Crystal record: Ni4TiPbO8 (F-43m)

Ni4TiPbO8 was built from Ni4TiGeO8 (F-43m) by replacing Ge by Pb.

How was it computed?
Structure relaxed by PBEsol in a DFT program. Relaxed separately: the machine-learned potential MACE-MPA-0 and r2SCAN.

Computing times, on virtual CPUs of a shared Intel Xeon (Granite Rapids) server
Method | k-points | One run
PBEsol | 7×7×7 | 2.2 min on 2 CPUs
r2SCAN | 7×7×7 | 2.3 min on 2 CPUs
HSE06 | 4×4×4 | 2 min on 6 CPUs
MACE-MPA-0 | n/a | under 1 s on 1 CPU
One run is the wall time to compute the 14-atom cell from scratch, at fixed geometry with those k-points, plus any analysis of its bands, orbitals and charges, which differs between methods.

Spin-orbit coupling is left out of the properties listed below, though the crystal holds Pb. Bulk Ni4TiPbO8 was computed with parallel spins. At its relaxed geometry under PBEsol, the lower of two antiparallel starts ends about 35 meV per magnetic atom lower, so the moment, gap and stability given are not the ground state's.

Where are the atoms?
The crystal is cubic (F-43m). Its primitive cell in extended XYZ format, in Å:
14
Lattice="0 4.2329 4.2329 4.2329 0 4.2329 4.2329 4.2329 0" pbc="T T T"
O 5.31 7.389 5.31
O 5.31 5.31 7.389
O 7.389 7.389 7.389
O 7.389 5.31 5.31
O 5.134 3.332 5.134
O 5.134 5.134 3.332
O 3.332 3.332 3.332
O 3.332 5.134 5.134
Ti 0 0 0
Ni 3.171 5.295 3.171
Ni 3.171 3.171 5.295
Ni 5.295 5.295 5.295
Ni 5.295 3.171 3.171
Pb 2.116 2.116 2.116

What is known of its stability?
At 0 K, PBEsol finds no imaginary vibration at the zone centre.

What does the calculation predict?
Property | Method and value
Band gap (eV) | PBEsol gives 0.00, r2SCAN gives 0.14
Formation energy (eV/atom) | PBEsol gives −1.216, r2SCAN gives −1.588
Spin moment per atom (μB) | PBEsol gives 0.55, r2SCAN gives 0.57
Volume per atom (Å³) | PBEsol gives 10.83, MACE-MPA-0 gives 11.34, r2SCAN gives 10.98
Bulk modulus (GPa) | PBEsol gives 173, MACE-MPA-0 gives 135
Shear modulus (GPa) | PBEsol gives 39, MACE-MPA-0 gives 56

It has no band gap in PBEsol.